Relaxed structures: TiMnRuSi

One point defect at a time was put into TiMnRuSi: Ru-on-Ti antisite; Ti-on-Mn antisite; C interstitial. The perfect cell has 32 atoms. Its lattice was held, and the atoms relaxed.

TiMnRuSi (F-43m), spin-polarized, relaxed in r2SCAN:
{"group": "F-43m", "cell": {"a": 5.87}, "sites": [["Mn", "4d", 0.25, 0.25, 0.75], ["Ru", "4c", 0.25, 0.25, 0.25], ["Si", "4b", 0, 0, 0.5], ["Ti", "4a", 0, 0, 0]]}

TiMnRuSi (F-43m), spin-polarized, relaxed in r2SCAN+rVV10:
{"group": "F-43m", "cell": {"a": 5.857}, "sites": [["Mn", "4d", 0.25, 0.25, 0.75], ["Ru", "4c", 0.25, 0.25, 0.25], ["Si", "4b", 0, 0, 0.5], ["Ti", "4a", 0, 0, 0]]}

A neutral Ru-on-Ti antisite in TiMnRuSi (F-43m), 32-atom cell, spin-polarized, relaxed in r2SCAN:
{"group": "F-43m", "cell": {"a": 11.739}, "sites": [["Mn", "16e", 0.1221, 0.1221, 0.1221], ["Mn", "16e", 0.125, 0.125, 0.625], ["Ru", "4a", 0, 0, 0], ["Ru", "16e", 0.1242, 0.1242, 0.3758], ["Ru", "16e", 0.1276, 0.1276, 0.8724], ["Si", "4c", 0.25, 0.25, 0.25], ["Si", "4d", 0.25, 0.25, 0.75], ["Si", "24f", 0, 0, 0.2465], ["Ti", "4b", 0, 0, 0.5], ["Ti", "24g", 0.0034, 0.25, 0.25]]}

A neutral Ru-on-Ti antisite in TiMnRuSi (F-43m), 32-atom cell, spin-polarized, relaxed in PBEsol:
{"group": "F-43m", "cell": {"a": 11.675}, "sites": [["Mn", "16e", 0.1226, 0.1226, 0.1226], ["Mn", "16e", 0.125, 0.125, 0.625], ["Ru", "4a", 0, 0, 0], ["Ru", "16e", 0.1249, 0.1249, 0.3751], ["Ru", "16e", 0.1261, 0.1261, 0.8739], ["Si", "4c", 0.25, 0.25, 0.25], ["Si", "4d", 0.25, 0.25, 0.75], ["Si", "24f", 0, 0, 0.2506], ["Ti", "4b", 0, 0, 0.5], ["Ti", "24g", 0.0004, 0.25, 0.25]]}

A neutral Ru-on-Ti antisite in TiMnRuSi (F-43m), 32-atom cell, spin-polarized, relaxed in r2SCAN+rVV10:
{"group": "F-43m", "cell": {"a": 11.713}, "sites": [["Mn", "16e", 0.1222, 0.1222, 0.1222], ["Mn", "16e", 0.125, 0.125, 0.625], ["Ru", "4a", 0, 0, 0], ["Ru", "16e", 0.1241, 0.1241, 0.3759], ["Ru", "16e", 0.1275, 0.1275, 0.8725], ["Si", "4c", 0.25, 0.25, 0.25], ["Si", "4d", 0.25, 0.25, 0.75], ["Si", "24f", 0, 0, 0.2467], ["Ti", "4b", 0, 0, 0.5], ["Ti", "24g", 0.0032, 0.25, 0.25]]}

A neutral Ti-on-Mn antisite in TiMnRuSi (F-43m), 32-atom cell, spin-polarized, relaxed in r2SCAN:
{"group": "F-43m", "cell": {"a": 11.739}, "sites": [["Mn", "4c", 0.25, 0.25, 0.25], ["Mn", "24f", 0, 0, 0.2499], ["Ru", "4a", 0, 0, 0], ["Ru", "4b", 0, 0, 0.5], ["Ru", "24g", 0.0026, 0.25, 0.75], ["Si", "16e", 0.1205, 0.1205, 0.8795], ["Si", "16e", 0.1274, 0.1274, 0.3726], ["Ti", "4d", 0.25, 0.25, 0.75], ["Ti", "16e", 0.1209, 0.1209, 0.6209], ["Ti", "16e", 0.1263, 0.1263, 0.1263]]}

A neutral Ti-on-Mn antisite in TiMnRuSi (F-43m), 32-atom cell, spin-polarized, relaxed in PBEsol:
{"group": "F-43m", "cell": {"a": 11.675}, "sites": [["Mn", "4c", 0.25, 0.25, 0.25], ["Mn", "24f", 0, 0, 0.2502], ["Ru", "4a", 0, 0, 0], ["Ru", "4b", 0, 0, 0.5], ["Ru", "24g", 0.0031, 0.25, 0.75], ["Si", "16e", 0.1208, 0.1208, 0.8792], ["Si", "16e", 0.127, 0.127, 0.373], ["Ti", "4d", 0.25, 0.25, 0.75], ["Ti", "16e", 0.1209, 0.1209, 0.6209], ["Ti", "16e", 0.126, 0.126, 0.126]]}

A neutral Ti-on-Mn antisite in TiMnRuSi (F-43m), 32-atom cell, spin-polarized, relaxed in r2SCAN+rVV10:
{"group": "F-43m", "cell": {"a": 11.713}, "sites": [["Mn", "4c", 0.25, 0.25, 0.25], ["Mn", "24f", 0, 0, 0.25], ["Ru", "4a", 0, 0, 0], ["Ru", "4b", 0, 0, 0.5], ["Ru", "24g", 0.0026, 0.25, 0.75], ["Si", "16e", 0.1205, 0.1205, 0.8795], ["Si", "16e", 0.1273, 0.1273, 0.3727], ["Ti", "4d", 0.25, 0.25, 0.75], ["Ti", "16e", 0.121, 0.121, 0.621], ["Ti", "16e", 0.1263, 0.1263, 0.1263]]}

A neutral C interstitial in TiMnRuSi (F-43m), 32-atom cell, spin-polarized, relaxed in r2SCAN:
33
Lattice="0 5.8696 5.8696 5.8696 0 5.8696 5.8696 5.8696 0" pbc="T T T"
Ru 4.406 4.386 1.442
Ru 1.445 1.423 1.467
C 2.913 1.575 2.935
Si 2.913 3.365 2.935
Si 5.781 5.837 2.911
Ti 5.884 2.95 2.983
Mn 7.383 7.349 4.334
Ru 4.38 1.423 4.403
Ru 1.419 4.386 4.428
Mn 4.39 4.426 4.412
Ru 7.29 4.396 4.427
Ru 4.418 7.351 4.44
Ti 8.734 2.95 5.833
Si 2.889 5.837 5.803
Ti 5.847 0.043 5.87
Ti 2.961 2.95 5.907
Si 5.847 2.912 5.87
Ti 5.847 5.84 5.87
Si 8.806 5.837 5.936
Si 5.847 8.839 5.87
Ru 4.405 4.396 7.312
Mn 7.305 4.426 7.327
Mn 10.255 7.335 7.332
Ru 7.277 7.351 7.299
Mn 7.293 10.239 7.315
Mn 4.312 7.349 7.405
Ti 5.81 2.95 8.756
Si 5.914 5.837 8.828
Ti 8.782 5.949 8.804
Si 8.782 8.692 8.804
Ti 8.782 11.384 8.804
Mn 7.309 7.335 10.277
Mn 10.272 10.239 10.294

A neutral C interstitial in TiMnRuSi (F-43m), 32-atom cell, spin-polarized, relaxed in PBEsol:
33
Lattice="0 5.8377 5.8377 5.8377 0 5.8377 5.8377 5.8377 0" pbc="T T T"
Ru 4.379 4.406 1.436
Ru 1.434 1.426 1.456
C 2.897 1.551 2.919
Ti 5.819 2.92 2.926
Si 2.897 3.359 2.919
Si 5.806 5.824 2.918
Mn 7.384 7.29 4.269
Ru 4.36 1.426 4.382
Ru 7.231 4.349 4.422
Ru 1.414 4.406 4.402
Mn 4.377 4.409 4.399
Ru 4.379 7.301 4.401
Si 5.816 2.875 5.838
Ti 8.727 2.92 5.834
Si 2.896 5.824 5.828
Si 8.735 5.824 5.848
Ti 5.816 5.86 5.838
Ti 11.653 5.858 5.838
Si 5.816 8.76 5.838
Ti 8.742 8.758 5.841
Ru 4.4 4.348 7.253
Mn 7.254 4.409 7.276
Ru 7.252 7.301 7.275
Mn 10.198 7.3 7.293
Mn 7.25 10.167 7.272
Mn 4.247 7.29 7.406
Ti 11.649 8.758 8.749
Si 5.826 5.824 8.757
Ti 8.734 5.927 8.757
Si 8.734 8.674 8.757
Ti 8.734 11.291 8.756
Mn 7.271 7.3 10.22
Mn 10.219 10.167 10.241

A neutral C interstitial in TiMnRuSi (F-43m), 32-atom cell, spin-polarized, relaxed in r2SCAN+rVV10:
33
Lattice="0 5.8565 5.8565 5.8565 0 5.8565 5.8565 5.8565 0" pbc="T T T"
Ru 4.396 4.377 1.438
Ru 1.442 1.42 1.464
C 2.906 1.571 2.928
Si 2.906 3.358 2.928
Si 5.77 5.825 2.905
Ti 5.87 2.943 2.975
Mn 7.366 7.333 4.325
Ru 4.37 1.42 4.392
Ru 1.416 4.377 4.419
Mn 4.381 4.416 4.403
Ru 7.274 4.385 4.417
Ru 4.407 7.334 4.43
Ti 8.716 2.943 5.821
Si 2.883 5.825 5.792
Ti 5.834 0.041 5.857
Ti 2.953 2.943 5.892
Si 5.834 2.906 5.857
Ti 5.834 5.828 5.857
Si 8.785 5.825 5.921
Si 5.834 8.817 5.857
Ru 4.395 4.385 7.296
Mn 7.288 4.416 7.31
Ru 7.261 7.334 7.283
Mn 10.232 7.319 7.315
Mn 7.276 10.216 7.299
Mn 4.303 7.333 7.388
Ti 5.799 2.943 8.738
Si 5.899 5.825 8.808
Ti 8.763 5.936 8.785
Si 8.763 8.675 8.785
Ti 8.763 11.358 8.785
Mn 7.293 7.319 10.255
Mn 10.249 10.216 10.271
